Relaxed structures: MgZn3O4

In MgZn3O4, every Mg atom was replaced by Ca, Cu, Cd or Sn. Each began in the structure of MgZn3O4, and the atoms and the lattice relaxed within its symmetry.

CaZn3O4 (Cm), relaxed in PBEsol (VASP):
{"group": "Cm", "cell": {"a": 12.127, "b": 3.373, "c": 5.772, "beta": 117.83}, "sites": [["Ca", "2a", 0.2504, 0.5, 0.4266], ["O", "2a", 0.045, 0.5, 0.2177], ["O", "2a", 0.061, 0, 0.7214], ["O", "2a", 0.3069, 0.5, 0.1175], ["O", "2a", 0.3254, 0, 0.6803], ["Zn", "2a", 0.0067, 0.5, 0.8404], ["Zn", "2a", 0.2523, 0, 0.9156], ["Zn", "2a", 0.4916, 0.5, 0.3199]]}

CuZn3O4 (Cm), spin-polarized, relaxed in PBEsol (VASP):
{"group": "Cm", "cell": {"a": 11.856, "b": 3.21, "c": 5.591, "beta": 118.09}, "sites": [["Cu", "2a", 0.2495, 0, 0.5758], ["O", "2a", 0.1897, 0, 0.8552], ["O", "2a", 0.1902, 0.5, 0.3569], ["O", "2a", 0.4392, 0.5, 0.2758], ["O", "2a", 0.44, 0, 0.7767], ["Zn", "2a", 0.0003, 0.5, 0.1687], ["Zn", "2a", 0.001, 0, 0.6701], ["Zn", "2a", 0.2507, 0.5, 0.0814]]}

SnZn3O4 (Cm), unstable to distortion according to a learned potential, relaxed in PBEsol (VASP):
{"group": "Cm", "cell": {"a": 12.238, "b": 3.353, "c": 5.509, "beta": 112.53}, "sites": [["O", "2a", 0.1584, 0.5, 0.3456], ["O", "2a", 0.1956, 0, 0.8585], ["O", "2a", 0.421, 0.5, 0.2665], ["O", "2a", 0.4891, 0, 0.8188], ["Sn", "2a", 0.2672, 0, 0.5634], ["Zn", "2a", 0.0103, 0, 0.6676], ["Zn", "2a", 0.2366, 0.5, 0.0741], ["Zn", "2a", 0.4824, 0, 0.1661]]}

CdZn3O4 (Cm), held on the lattice of MgZn3O4, relaxed in PBEsol (VASP):
{"group": "Cm", "cell": {"a": 11.805, "b": 3.255, "c": 5.609, "beta": 118.36}, "sites": [["Cd", "2a", 0.2541, 0, 0.9266], ["O", "2a", 0.172, 0.5, 0.0261], ["O", "2a", 0.1934, 0, 0.505], ["O", "2a", 0.4377, 0.5, 0.5984], ["O", "2a", 0.4583, 0, 0.1313], ["Zn", "2a", 0.0076, 0, 0.344], ["Zn", "2a", 0.249, 0.5, 0.4109], ["Zn", "2a", 0.4886, 0, 0.8185]]}
